Crystal record: Ga2Al3O8 (C2/m)

The starting structure is a calculated one from the Alexandria database (agm005628027).

Method
r2SCAN: meta-GGA DFT (our DFT code), gave the structure
HSE06: hybrid DFT (our DFT code), relaxed for itself
PBEsol: plane-wave DFT (our DFT code), relaxed for itself

Computing times, on virtual CPUs of a shared AMD EPYC server
Method | k-points | One run
r2SCAN (our DFT code) | 7×7×7 | 61 s on 1 CPU
PBEsol (our DFT code) | 7×7×7 | 45 s on 1 CPU
TASK (VASP) | 7×7×7 | not given
r2SCAN (our DFT code, second run) | 7×7×7 | 37 s on 1 CPU
HSE06 (our DFT code) | 7×7×7 | 51 s on 6 CPUs
One run is the wall time to compute the 13-atom cell from scratch, at fixed geometry with those k-points, plus any analysis of its bands, orbitals and charges, which differs between methods.

HSE06 tends to make a metal's bands too wide and its moments too large, so a GGA is often nearer to measurement. The density of states is a broadened average over interpolated bands, and can be 20% or more from the value at the Fermi level itself.

Structure
The crystal is monoclinic (C2/m). Its primitive cell in POSCAR format:
Ga2Al3O8
1.0
4.215 2.4276 -2.8552
4.215 2.4276 2.8552
0.6973 -4.8466 0
O Al Ga
8 3 2
Direct
0.1105 0.1105 0.7442
0.8895 0.8895 0.2558
0.3873 0.3873 0.2644
0.6127 0.6127 0.7356
0.8735 0.3459 0.2561
0.1265 0.6541 0.7439
0.6541 0.1265 0.7439
0.3459 0.8735 0.2561
0 0 0
0.7407 0.2593 0.5
0.2593 0.7407 0.5
0.3155 0.3155 0.8558
0.6845 0.6845 0.1442

Stability
At 0 K, r2SCAN finds no imaginary vibration at the zone centre.

Properties
Property | r2SCAN | HSE06 | PBEsol
Formation energy (eV/atom) | −2.612 | −2.413 | −2.443
Volume per atom (Å³) | 9.72 | 9.71 | 9.77
Bulk modulus (GPa) | n/a | 192 | 181
Density of states within 0.4 eV of E_F (states/eV per atom) | 0.38 | 0.28 | 0.38
Shear modulus (GPa) | n/a | 85 | 80
Debye temperature from elasticity (K) | n/a | 673 | 654

It has no band gap in r2SCAN, and the states at the Fermi level are mainly O p. It has none in HSE06 either.